Relaxed structures: Mg4PtPdGe2

In Mg4PtPdGe2, every Pt atom was replaced by Ni, Cu or Rh. Each began in the structure of Mg4PtPdGe2, and the atoms and the lattice relaxed within its symmetry.

Mg4PtPdGe2 (P-6m2), relaxed in PBEsol (VASP):
{"group": "P-6m2", "cell": {"a": 4.376, "c": 8.47}, "sites": [["Ge", "1e", "2/3", "1/3", 0], ["Ge", "1f", "2/3", "1/3", 0.5], ["Mg", "2g", 0, 0, 0.3326], ["Mg", "2h", "1/3", "2/3", 0.1676], ["Pd", "1a", 0, 0, 0], ["Pt", "1d", "1/3", "2/3", 0.5]]}

Mg4PtPdGe2 (P-6m2), relaxed in SG4 (VASP):
{"group": "P-6m2", "cell": {"a": 4.372, "c": 8.469}, "sites": [["Ge", "1e", "2/3", "1/3", 0], ["Ge", "1f", "2/3", "1/3", 0.5], ["Mg", "2g", 0, 0, 0.3326], ["Mg", "2h", "1/3", "2/3", 0.1678], ["Pd", "1a", 0, 0, 0], ["Pt", "1d", "1/3", "2/3", 0.5]]}

Mg4NiPdGe2 (P-6m2), relaxed in PBEsol (VASP):
{"group": "P-6m2", "cell": {"a": 4.285, "c": 8.506}, "sites": [["Ge", "1e", "2/3", "1/3", 0], ["Ge", "1f", "2/3", "1/3", 0.5], ["Mg", "2g", 0, 0, 0.3375], ["Mg", "2h", "1/3", "2/3", 0.171], ["Ni", "1d", "1/3", "2/3", 0.5], ["Pd", "1a", 0, 0, 0]]}

Mg4NiPdGe2 (P-6m2), relaxed in SG4 (VASP):
{"group": "P-6m2", "cell": {"a": 4.285, "c": 8.5}, "sites": [["Ge", "1e", "2/3", "1/3", 0], ["Ge", "1f", "2/3", "1/3", 0.5], ["Mg", "2g", 0, 0, 0.3372], ["Mg", "2h", "1/3", "2/3", 0.1711], ["Ni", "1d", "1/3", "2/3", 0.5], ["Pd", "1a", 0, 0, 0]]}

Mg4CuPdGe2 (P-6m2), relaxed in PBEsol (VASP):
{"group": "P-6m2", "cell": {"a": 4.337, "c": 8.626}, "sites": [["Cu", "1d", "1/3", "2/3", 0.5], ["Ge", "1e", "2/3", "1/3", 0], ["Ge", "1f", "2/3", "1/3", 0.5], ["Mg", "2g", 0, 0, 0.3315], ["Mg", "2h", "1/3", "2/3", 0.1654], ["Pd", "1a", 0, 0, 0]]}

Mg4CuPdGe2 (P-6m2), relaxed in SG4 (VASP):
{"group": "P-6m2", "cell": {"a": 4.335, "c": 8.622}, "sites": [["Cu", "1d", "1/3", "2/3", 0.5], ["Ge", "1e", "2/3", "1/3", 0], ["Ge", "1f", "2/3", "1/3", 0.5], ["Mg", "2g", 0, 0, 0.3314], ["Mg", "2h", "1/3", "2/3", 0.1655], ["Pd", "1a", 0, 0, 0]]}

Mg4RhPdGe2 (P-6m2), relaxed in PBEsol (VASP):
{"group": "P-6m2", "cell": {"a": 4.315, "c": 8.599}, "sites": [["Ge", "1e", "2/3", "1/3", 0], ["Ge", "1f", "2/3", "1/3", 0.5], ["Mg", "2g", 0, 0, 0.3364], ["Mg", "2h", "1/3", "2/3", 0.1703], ["Pd", "1a", 0, 0, 0], ["Rh", "1d", "1/3", "2/3", 0.5]]}

Mg4RhPdGe2 (P-6m2), relaxed in SG4 (VASP):
{"group": "P-6m2", "cell": {"a": 4.313, "c": 8.597}, "sites": [["Ge", "1e", "2/3", "1/3", 0], ["Ge", "1f", "2/3", "1/3", 0.5], ["Mg", "2g", 0, 0, 0.3362], ["Mg", "2h", "1/3", "2/3", 0.1704], ["Pd", "1a", 0, 0, 0], ["Rh", "1d", "1/3", "2/3", 0.5]]}

Mg4NiPdGe2 (P-6m2), held on the lattice of Mg4PtPdGe2, relaxed in r2SCAN (VASP):
{"group": "P-6m2", "cell": {"a": 4.379, "c": 8.499}, "sites": [["Ge", "1e", "2/3", "1/3", 0], ["Ge", "1f", "2/3", "1/3", 0.5], ["Mg", "2g", 0, 0, 0.3369], ["Mg", "2h", "1/3", "2/3", 0.1699], ["Ni", "1d", "1/3", "2/3", 0.5], ["Pd", "1a", 0, 0, 0]]}

Mg4NiPdGe2 (P-6m2), held on the lattice of Mg4PtPdGe2, relaxed in PBEsol (VASP):
{"group": "P-6m2", "cell": {"a": 4.376, "c": 8.47}, "sites": [["Ge", "1e", "2/3", "1/3", 0], ["Ge", "1f", "2/3", "1/3", 0.5], ["Mg", "2g", 0, 0, 0.3358], ["Mg", "2h", "1/3", "2/3", 0.1709], ["Ni", "1d", "1/3", "2/3", 0.5], ["Pd", "1a", 0, 0, 0]]}

Mg4NiPdGe2 (P-6m2), held on the lattice of Mg4PtPdGe2, relaxed in SG4 (VASP):
{"group": "P-6m2", "cell": {"a": 4.372, "c": 8.469}, "sites": [["Ge", "1e", "2/3", "1/3", 0], ["Ge", "1f", "2/3", "1/3", 0.5], ["Mg", "2g", 0, 0, 0.3357], ["Mg", "2h", "1/3", "2/3", 0.171], ["Ni", "1d", "1/3", "2/3", 0.5], ["Pd", "1a", 0, 0, 0]]}
